SrIn2CdCl6 (R3)

SrIn2CdCl6 was derived from CaIn2PbCl6 (R3) by replacing Pb by Cd, then replacing Ca by Sr.

How was it computed?
The geometry is from PBEsol (VASP, 450 eV cutoff) under symmetry constraints. Values from the hybrid HSE06 (VASP) and the machine-learned potential PET-OMAD-S follow a separate relaxation.

Computing times, on virtual CPUs of a shared Intel Xeon server
Method | k-points | One run
PBEsol (VASP) | 4×4×4 | 2.6 min on 1 CPU
r2SCAN (VASP) | 4×4×4 | 3.5 min on 2 CPUs
HSE12 (VASP) | 2×2×2 | 95 s on 8 CPUs
HSE06 (VASP) | 2×2×2 | 2 min on 12 CPUs
PET-OMAD-S | n/a | under 1 s on 1 CPU
One run is the wall time to compute the 10-atom cell from scratch, at fixed geometry with those k-points, plus any analysis of its bands, orbitals and charges, which differs between methods. Semilocal runs correct the energies, forces and stresses of HSE06 (VASP) for a coarse k-mesh, and a single run's time leaves them out.

The HSE06 k-mesh is coarse, which can put its gap about 0.05 eV off.

Where are the atoms?
The crystal is trigonal (R3). Its primitive cell in extended XYZ format, in Å:
10
Lattice="3.7459 2.1627 6.0987 -3.7459 2.1627 6.0987 0 -4.3254 6.0987" pbc="T T T"
Cl 0.688 -1.934 7.493
Cl -2.019 0.371 7.493
Cl 1.331 1.563 7.493
Cl -0.632 2.166 10.461
Cl 2.192 -0.535 10.461
Cl -1.559 -1.63 10.461
Sr 0 0 0.057
In 0 0 14.304
In 0 0 5.191
Cd 0 0 9.187

What does the calculation predict?
Property | Method and value
Band gap (eV) | PBEsol gives 3.22, HSE06 gives 4.44
Formation energy (eV/atom) | PBEsol gives −1.373, HSE06 gives −1.469, PET-OMAD-S gives −1.371
Volume per atom (Å³) | PBEsol gives 29.64, HSE06 gives 31.35, PET-OMAD-S gives 29.66
Mean static permittivity | PBEsol gives 16.2
Bulk modulus (GPa) | PBEsol gives 24, PET-OMAD-S gives 22
Harmonic-mean electron mass (m_e) | PBEsol gives 0.925, HSE06 gives 0.791

In PBEsol the gap is indirect; the valence edge is mainly Cl p and In s; the conduction edge is mainly Cd s and Cl p. HLE16 in the program VASP disagrees on the harmonic-mean electron mass, giving 1.246 m_e.

What is known of its stability?
At 0 K, PBEsol finds no imaginary vibration at the zone centre, though PET-OMAD-S finds a vibration that is very soft or unstable.